Relaxed structures: MnNi6Ga

In MnNi6Ga, every Ni atom was replaced by Co or Os. Each began in the structure of MnNi6Ga, and the atoms and the lattice relaxed within its symmetry.

MnNi6Ga (P-6m2), spin-polarized, relaxed in r2SCAN (our DFT code):
{"group": "P-6m2", "cell": {"a": 5.029, "c": 4.081}, "sites": [["Ga", "1d", "1/3", "2/3", 0.5], ["Mn", "1a", 0, 0, 0], ["Ni", "3j", 0.5021, 0.0042, 0], ["Ni", "3k", 0.3405, 0.1703, 0.5]]}

MnNi6Ga (P-6m2), spin-polarized, relaxed in LDA (our DFT code):
{"group": "P-6m2", "cell": {"a": 4.916, "c": 3.999}, "sites": [["Ga", "1d", "1/3", "2/3", 0.5], ["Mn", "1a", 0, 0, 0], ["Ni", "3j", 0.5023, 0.0046, 0], ["Ni", "3k", 0.3347, 0.1673, 0.5]]}

MnNi6Ga (P-6m2), spin-polarized, relaxed in r2SCAN+rVV10 (our DFT code):
{"group": "P-6m2", "cell": {"a": 5.011, "c": 4.066}, "sites": [["Ga", "1d", "1/3", "2/3", 0.5], ["Mn", "1a", 0, 0, 0], ["Ni", "3j", 0.5021, 0.0042, 0], ["Ni", "3k", 0.3404, 0.1702, 0.5]]}

MnNi6Ga (P-6m2), spin-polarized, relaxed in HISS (our DFT code):
{"group": "P-6m2", "cell": {"a": 5.142, "c": 4.159}, "sites": [["Ga", "1d", "1/3", "2/3", 0.5], ["Mn", "1a", 0, 0, 0], ["Ni", "3j", 0.0035, 0.5018, 0], ["Ni", "3k", 0.3412, 0.1706, 0.5]]}

MnOs6Ga (P-6m2), relaxed in PBEsol (VASP):
{"group": "P-6m2", "cell": {"a": 5.421, "c": 4.255}, "sites": [["Ga", "1d", "1/3", "2/3", 0.5], ["Mn", "1a", 0, 0, 0], ["Os", "3j", 0.0042, 0.5021, 0], ["Os", "3k", 0.3226, 0.1613, 0.5]]}

MnOs6Ga (P-6m2), relaxed in LDA (our DFT code):
{"group": "P-6m2", "cell": {"a": 5.39, "c": 4.228}, "sites": [["Ga", "1d", "1/3", "2/3", 0.5], ["Mn", "1a", 0, 0, 0], ["Os", "3j", 0.0045, 0.5023, 0], ["Os", "3k", 0.3226, 0.1613, 0.5]]}

MnOs6Ga (P-6m2), relaxed in r2SCAN+rVV10 (our DFT code):
{"group": "P-6m2", "cell": {"a": 5.42, "c": 4.253}, "sites": [["Ga", "1d", "1/3", "2/3", 0.5], ["Mn", "1a", 0, 0, 0], ["Os", "3j", 0.005, 0.5025, 0], ["Os", "3k", 0.3227, 0.1614, 0.5]]}

MnOs6Ga (P-6m2), relaxed in HSE06 (our DFT code):
{"group": "P-6m2", "cell": {"a": 5.416, "c": 4.233}, "sites": [["Ga", "1d", "1/3", "2/3", 0.5], ["Mn", "1a", 0, 0, 0], ["Os", "3j", 0.0057, 0.5029, 0], ["Os", "3k", 0.3221, 0.1611, 0.5]]}

MnOs6Ga (P-6m2), relaxed in HISS (our DFT code):
{"group": "P-6m2", "cell": {"a": 5.392, "c": 4.213}, "sites": [["Ga", "1d", "1/3", "2/3", 0.5], ["Mn", "1a", 0, 0, 0], ["Os", "3j", 0.0062, 0.5031, 0], ["Os", "3k", 0.3231, 0.1615, 0.5]]}

MnOs6Ga (P-6m2), held on the lattice of MnNi6Ga, relaxed in r2SCAN (our DFT code):
{"group": "P-6m2", "cell": {"a": 5.029, "c": 4.081}, "sites": [["Ga", "1d", "1/3", "2/3", 0.5], ["Mn", "1a", 0, 0, 0], ["Os", "3j", 0.005, 0.5025, 0], ["Os", "3k", 0.3256, 0.1628, 0.5]]}

MnOs6Ga (P-6m2), held on the lattice of MnNi6Ga, relaxed in PBEsol (VASP):
{"group": "P-6m2", "cell": {"a": 4.982, "c": 4.054}, "sites": [["Ga", "1d", "1/3", "2/3", 0.5], ["Mn", "1a", 0, 0, 0], ["Os", "3j", 0.0047, 0.5023, 0], ["Os", "3k", 0.3256, 0.1628, 0.5]]}

MnOs6Ga (P-6m2), held on the lattice of MnNi6Ga, relaxed in LDA (our DFT code):
{"group": "P-6m2", "cell": {"a": 4.916, "c": 3.999}, "sites": [["Ga", "1d", "1/3", "2/3", 0.5], ["Mn", "1a", 0, 0, 0], ["Os", "3j", 0.0048, 0.5024, 0], ["Os", "3k", 0.3257, 0.1629, 0.5]]}

MnOs6Ga (P-6m2), held on the lattice of MnNi6Ga, relaxed in r2SCAN+rVV10 (our DFT code):
{"group": "P-6m2", "cell": {"a": 5.011, "c": 4.066}, "sites": [["Ga", "1d", "1/3", "2/3", 0.5], ["Mn", "1a", 0, 0, 0], ["Os", "3j", 0.005, 0.5025, 0], ["Os", "3k", 0.3256, 0.1628, 0.5]]}

MnOs6Ga (P-6m2), held on the lattice of MnNi6Ga, relaxed in HSE06 (our DFT code):
{"group": "P-6m2", "cell": {"a": 5.119, "c": 4.111}, "sites": [["Ga", "1d", "1/3", "2/3", 0.5], ["Mn", "1a", 0, 0, 0], ["Os", "3j", 0.0055, 0.5027, 0], ["Os", "3k", 0.3247, 0.1623, 0.5]]}

MnOs6Ga (P-6m2), held on the lattice of MnNi6Ga, relaxed in HISS (our DFT code):
{"group": "P-6m2", "cell": {"a": 5.142, "c": 4.159}, "sites": [["Ga", "1d", "1/3", "2/3", 0.5], ["Mn", "1a", 0, 0, 0], ["Os", "3j", 0.0057, 0.5029, 0], ["Os", "3k", 0.3252, 0.1626, 0.5]]}
